Relaxed structures: Pb2Ti4O9F2

Biaxial strain was applied to Pb2Ti4O9F2 in the (010) plane. Positive strain is tensile. Indices refer to the conventional cell of the ordered crystal (C2/m). The atoms and the rest of the lattice relaxed, so that the only stress is the imposed one.

Pb2Ti4O9F2 (C2/m), -2% biaxial strain in the (010) plane, relaxed in r2SCAN (VASP):
{"group": "C2/m", "cell": {"a": 14.475, "b": 3.88, "c": 10.064, "beta": 133.01}, "sites": [["F", "4i", 0.2149, 0.5, 0.0629], ["O", "2b", 0, 0.5, 0], ["O", "4i", 0.0625, 0.5, 0.668], ["O", "4i", 0.1259, 0.5, 0.3581], ["O", "4i", 0.1441, 0, 0.5688], ["O", "4i", 0.1961, 0, 0.237], ["Pb", "4i", 0.0788, 0, 0.8391], ["Ti", "4i", 0.1216, 0.5, 0.5471], ["Ti", "4i", 0.1644, 0.5, 0.2251]]}

Pb2Ti4O9F2 (C2/m), -2% biaxial strain in the (010) plane, relaxed in PBEsol (GPAW):
{"group": "C2/m", "cell": {"a": 14.434, "b": 3.863, "c": 10.032, "beta": 133.06}, "sites": [["F", "4i", 0.215, 0.5, 0.0621], ["O", "2b", 0, 0.5, 0], ["O", "4i", 0.0626, 0.5, 0.6691], ["O", "4i", 0.1262, 0.5, 0.3586], ["O", "4i", 0.1434, 0, 0.5682], ["O", "4i", 0.1958, 0, 0.2357], ["Pb", "4i", 0.0786, 0, 0.8386], ["Ti", "4i", 0.1217, 0.5, 0.5477], ["Ti", "4i", 0.1646, 0.5, 0.2252]]}

Pb2Ti4O9F2 (C2/m), -1% biaxial strain in the (010) plane, relaxed in r2SCAN (VASP):
{"group": "C2/m", "cell": {"a": 14.623, "b": 3.852, "c": 10.167, "beta": 133.01}, "sites": [["F", "4i", 0.2146, 0.5, 0.0636], ["O", "2b", 0, 0.5, 0], ["O", "4i", 0.062, 0.5, 0.6657], ["O", "4i", 0.1231, 0.5, 0.3553], ["O", "4i", 0.1462, 0, 0.5697], ["O", "4i", 0.1971, 0, 0.2393], ["Pb", "4i", 0.0808, 0, 0.8392], ["Ti", "4i", 0.1213, 0.5, 0.5463], ["Ti", "4i", 0.1625, 0.5, 0.225]]}

Pb2Ti4O9F2 (C2/m), -1% biaxial strain in the (010) plane, relaxed in PBEsol (GPAW):
{"group": "C2/m", "cell": {"a": 14.581, "b": 3.836, "c": 10.134, "beta": 133.06}, "sites": [["F", "4i", 0.2147, 0.5, 0.0627], ["O", "2b", 0, 0.5, 0], ["O", "4i", 0.0622, 0.5, 0.6667], ["O", "4i", 0.1232, 0.5, 0.3557], ["O", "4i", 0.1457, 0, 0.5692], ["O", "4i", 0.1967, 0, 0.2382], ["Pb", "4i", 0.0807, 0, 0.8386], ["Ti", "4i", 0.1215, 0.5, 0.547], ["Ti", "4i", 0.1626, 0.5, 0.2251]]}

Pb2Ti4O9F2 (C2/m), +1% biaxial strain in the (010) plane, relaxed in r2SCAN (VASP):
{"group": "C2/m", "cell": {"a": 14.918, "b": 3.798, "c": 10.372, "beta": 133.01}, "sites": [["F", "4i", 0.2142, 0.5, 0.0647], ["O", "2b", 0, 0.5, 0], ["O", "4i", 0.0611, 0.5, 0.6612], ["O", "4i", 0.1179, 0.5, 0.3502], ["O", "4i", 0.15, 0, 0.5714], ["O", "4i", 0.1986, 0, 0.2437], ["Pb", "4i", 0.0847, 0, 0.8392], ["Ti", "4i", 0.1207, 0.5, 0.5447], ["Ti", "4i", 0.1587, 0.5, 0.2245]]}

Pb2Ti4O9F2 (C2/m), +1% biaxial strain in the (010) plane, relaxed in PBEsol (GPAW):
{"group": "C2/m", "cell": {"a": 14.876, "b": 3.782, "c": 10.339, "beta": 133.06}, "sites": [["F", "4i", 0.2141, 0.5, 0.0634], ["O", "2b", 0, 0.5, 0], ["O", "4i", 0.0614, 0.5, 0.662], ["O", "4i", 0.1174, 0.5, 0.3502], ["O", "4i", 0.1501, 0, 0.5713], ["O", "4i", 0.1983, 0, 0.2428], ["Pb", "4i", 0.0848, 0, 0.8387], ["Ti", "4i", 0.121, 0.5, 0.5453], ["Ti", "4i", 0.1585, 0.5, 0.2246]]}

Pb2Ti4O9F2 (C2/m), +2% biaxial strain in the (010) plane, relaxed in r2SCAN (VASP):
{"group": "C2/m", "cell": {"a": 15.066, "b": 3.771, "c": 10.475, "beta": 133.01}, "sites": [["F", "4i", 0.2141, 0.5, 0.0647], ["O", "2b", 0, 0.5, 0], ["O", "4i", 0.0607, 0.5, 0.6591], ["O", "4i", 0.1153, 0.5, 0.3478], ["O", "4i", 0.1518, 0, 0.5723], ["O", "4i", 0.1992, 0, 0.2457], ["Pb", "4i", 0.0866, 0, 0.8393], ["Ti", "4i", 0.1203, 0.5, 0.5438], ["Ti", "4i", 0.1567, 0.5, 0.2243]]}

Pb2Ti4O9F2 (C2/m), +2% biaxial strain in the (010) plane, relaxed in PBEsol (GPAW):
{"group": "C2/m", "cell": {"a": 15.023, "b": 3.755, "c": 10.441, "beta": 133.06}, "sites": [["F", "4i", 0.2139, 0.5, 0.0633], ["O", "2b", 0, 0.5, 0], ["O", "4i", 0.061, 0.5, 0.6597], ["O", "4i", 0.1146, 0.5, 0.3476], ["O", "4i", 0.1522, 0, 0.5724], ["O", "4i", 0.1989, 0, 0.2449], ["Pb", "4i", 0.0867, 0, 0.8389], ["Ti", "4i", 0.1205, 0.5, 0.5444], ["Ti", "4i", 0.1564, 0.5, 0.2244]]}

Pb2Ti4O9F2 (C2/m), +2% biaxial strain in the (010) plane, other dimensions held, relaxed in r2SCAN (VASP):
{"group": "C2/m", "cell": {"a": 15.066, "b": 3.825, "c": 10.475, "beta": 133.01}, "sites": [["F", "4i", 0.2132, 0.5, 0.0641], ["O", "2b", 0, 0.5, 0], ["O", "4i", 0.0608, 0.5, 0.6591], ["O", "4i", 0.1164, 0.5, 0.3491], ["O", "4i", 0.1513, 0, 0.5731], ["O", "4i", 0.199, 0, 0.2472], ["Pb", "4i", 0.0868, 0, 0.8361], ["Ti", "4i", 0.122, 0.5, 0.5461], ["Ti", "4i", 0.157, 0.5, 0.2247]]}

Pb2Ti4O9F2 (C2/m), +2% biaxial strain in the (010) plane, other dimensions held, relaxed in PBEsol (GPAW):
{"group": "C2/m", "cell": {"a": 15.023, "b": 3.809, "c": 10.441, "beta": 133.06}, "sites": [["F", "4i", 0.213, 0.5, 0.0627], ["O", "2b", 0, 0.5, 0], ["O", "4i", 0.0611, 0.5, 0.6596], ["O", "4i", 0.1158, 0.5, 0.3491], ["O", "4i", 0.1516, 0, 0.5733], ["O", "4i", 0.1985, 0, 0.2466], ["Pb", "4i", 0.0871, 0, 0.8353], ["Ti", "4i", 0.1223, 0.5, 0.5466], ["Ti", "4i", 0.1567, 0.5, 0.2248]]}
